Ga4Al4NAs7 (R3m)

Ga4Al4NAs7 was derived from In4Al4PAs7 (R3m; itself made from InAs by substitution) by replacing P by N, then replacing In by Ga.

The DFT code relaxed the cell in r2SCAN, with the DFT code's soft PAW datasets, plane waves to 500 eV, Gaussian smearing of 0.1 eV. A copy was also relaxed with PBEsol and the machine-learned potential PET-OMat-S.

Computing times, on virtual CPUs of a shared AMD EPYC server
Method | k-points | One run
r2SCAN | 8×8×8 | 2.9 min on 4 CPUs
PBEsol | 8×8×8 | 3 min on 2 CPUs
HSE06 | 8×8×8 | 2.7 min on 16 CPUs
PBE0 | 4×4×4 | 2.1 min on 4 CPUs
PET-OMat-S | n/a | under 1 s on 1 CPU
One run is the wall time to compute the 16-atom cell from scratch, at fixed geometry with those k-points, plus any analysis of its bands, orbitals and charges, which differs between methods. Semilocal runs correct the energies, forces and stresses of PBE0 for a coarse k-mesh, and a single run's time leaves them out.

A machine-learned potential finds that this structure, once disturbed, distorts and gains at least 33 meV per atom.

The crystal is trigonal (R3m). Its primitive cell in fractional coordinates:
a, b, c = 3.931, 3.931, 25.609 Å; α, β, γ = 94.4°, 90°, 60°
Al 0.3461 0.3079 0.9618
Al 0.0995 0.801 0.7015
Al 0.8399 0.3202 0.4802
Al 0.9694 0.0612 0.0918
N 0.1239 0.7522 0.6282
As 0.0015 0.9971 0.9956
As 0.3781 0.2439 0.8658
As 0.7546 0.4909 0.7363
As 0.4957 0.0087 0.513
As 0.872 0.256 0.384
As 0.2485 0.503 0.2545
As 0.6249 0.7502 0.1252
Ga 0.7227 0.5545 0.8318
Ga 0.4638 0.0725 0.6087
Ga 0.2166 0.5669 0.3503
Ga 0.593 0.8141 0.2211

Method | Formation energy (eV/atom) | Volume per atom (Å³) | Bulk modulus (GPa)
r2SCAN | −0.451 | 21.34 | n/a
PBEsol | −0.299 | 21.28 | n/a
PET-OMat-S | −0.329 | 22.12 | 66

It has no band gap in r2SCAN. It has none in HSE06 either.

At 0 K, PET-OMat-S finds it unstable, with imaginary vibration in a supercell of 64 atoms (down to 107i cm⁻¹).